Relaxed structures: YFe4Cu3O12

One point defect at a time was put into YFe4Cu3O12: Fe vacancy; Cu vacancy. The perfect cell has 40 atoms. Its lattice was held, and the atoms relaxed.

YFe4Cu3O12 (Im-3), spin-polarized, relaxed in r2SCAN+rVV10 (doubtful):
{"group": "Im-3", "cell": {"a": 7.262}, "sites": [["Cu", "6b", 0, 0, 0.5], ["Fe", "8c", 0.25, 0.25, 0.25], ["O", "24g", 0, 0.301, 0.1754], ["Y", "2a", 0, 0, 0]]}

A neutral Fe vacancy in YFe4Cu3O12 (Im-3), 40-atom cell, spin-polarized, relaxed in r2SCAN:
{"group": "R-3", "cell": {"a": 10.297, "c": 12.612}, "sites": [["Cu", "18f", 0.0036, 0.5012, 0.2468], ["Fe", "3a", 0, 0, 0], ["Fe", "9d", 0, 0.5, 0.5], ["Fe", "9e", 0, 0.5, 0], ["O", "18f", 0.0196, 0.1676, 0.9092], ["O", "18f", 0.0242, 0.1787, 0.4061], ["O", "18f", 0.0391, 0.2523, 0.7031], ["O", "18f", 0.0424, 0.2587, 0.208], ["Y", "6c", 0, 0, 0.2802]]}

A neutral Fe vacancy in YFe4Cu3O12 (Im-3), 40-atom cell, spin-polarized, relaxed in PBEsol (doubtful):
{"group": "R-3", "cell": {"a": 10.035, "c": 12.29}, "sites": [["Cu", "18f", 0.0038, 0.5037, 0.2492], ["Fe", "3a", 0, 0, 0], ["Fe", "9d", 0, 0.5, 0.5], ["Fe", "9e", 0, 0.5, 0], ["O", "18f", 0.016, 0.1598, 0.9095], ["O", "18f", 0.0237, 0.1734, 0.4064], ["O", "18f", 0.0394, 0.2612, 0.2064], ["O", "18f", 0.0437, 0.2553, 0.7076], ["Y", "6c", 0, 0, 0.2681]]}

A neutral Fe vacancy in YFe4Cu3O12 (Im-3), 40-atom cell, spin-polarized, relaxed in r2SCAN+rVV10:
{"group": "R-3", "cell": {"a": 10.27, "c": 12.578}, "sites": [["Cu", "18f", 0.0039, 0.5015, 0.2467], ["Fe", "3a", 0, 0, 0], ["Fe", "9d", 0, 0.5, 0.5], ["Fe", "9e", 0, 0.5, 0], ["O", "18f", 0.0192, 0.1669, 0.9091], ["O", "18f", 0.0245, 0.1783, 0.4066], ["O", "18f", 0.0394, 0.2527, 0.7032], ["O", "18f", 0.0423, 0.2586, 0.2082], ["Y", "6c", 0, 0, 0.2791]]}

A neutral Cu vacancy in YFe4Cu3O12 (Im-3), 40-atom cell, spin-polarized, relaxed in r2SCAN (doubtful):
{"group": "Pmmm", "cell": {"a": 7.281, "b": 7.281, "c": 7.281}, "sites": [["Cu", "1c", 0, 0, 0.5], ["Cu", "1d", 0.5, 0, 0.5], ["Cu", "1e", 0, 0.5, 0], ["Cu", "1f", 0.5, 0.5, 0], ["Cu", "1g", 0, 0.5, 0.5], ["Fe", "8A", 0.2519, 0.2482, 0.2454], ["O", "4u", 0, 0.3047, 0.1815], ["O", "4v", 0.5, 0.2, 0.323], ["O", "4w", 0.1761, 0, 0.2999], ["O", "4x", 0.3252, 0.5, 0.1994], ["O", "4y", 0.2811, 0.1874, 0], ["O", "4z", 0.2018, 0.3226, 0.5], ["Y", "1a", 0, 0, 0], ["Y", "1h", 0.5, 0.5, 0.5]]}

A neutral Cu vacancy in YFe4Cu3O12 (Im-3), 40-atom cell, spin-polarized, relaxed in PBEsol (doubtful):
{"group": "Pmmm", "cell": {"a": 7.096, "b": 7.096, "c": 7.096}, "sites": [["Cu", "1c", 0, 0, 0.5], ["Cu", "1d", 0.5, 0, 0.5], ["Cu", "1e", 0, 0.5, 0], ["Cu", "1f", 0.5, 0.5, 0], ["Cu", "1g", 0, 0.5, 0.5], ["Fe", "8A", 0.2517, 0.2472, 0.2427], ["O", "4u", 0, 0.3044, 0.1795], ["O", "4v", 0.5, 0.2004, 0.3221], ["O", "4w", 0.1777, 0, 0.2997], ["O", "4x", 0.3247, 0.5, 0.1973], ["O", "4y", 0.2908, 0.1804, 0], ["O", "4z", 0.2015, 0.3221, 0.5], ["Y", "1a", 0, 0, 0], ["Y", "1h", 0.5, 0.5, 0.5]]}

A neutral Cu vacancy in YFe4Cu3O12 (Im-3), 40-atom cell, spin-polarized, relaxed in r2SCAN+rVV10 (doubtful):
{"group": "Pmmm", "cell": {"a": 7.262, "b": 7.262, "c": 7.262}, "sites": [["Cu", "1c", 0, 0, 0.5], ["Cu", "1d", 0.5, 0, 0.5], ["Cu", "1e", 0, 0.5, 0], ["Cu", "1f", 0.5, 0.5, 0], ["Cu", "1g", 0, 0.5, 0.5], ["Fe", "8A", 0.252, 0.2481, 0.2454], ["O", "4u", 0, 0.3045, 0.1814], ["O", "4v", 0.5, 0.1999, 0.3229], ["O", "4w", 0.1762, 0, 0.3], ["O", "4x", 0.3249, 0.5, 0.1993], ["O", "4y", 0.2822, 0.1869, 0], ["O", "4z", 0.2016, 0.3225, 0.5], ["Y", "1a", 0, 0, 0], ["Y", "1h", 0.5, 0.5, 0.5]]}
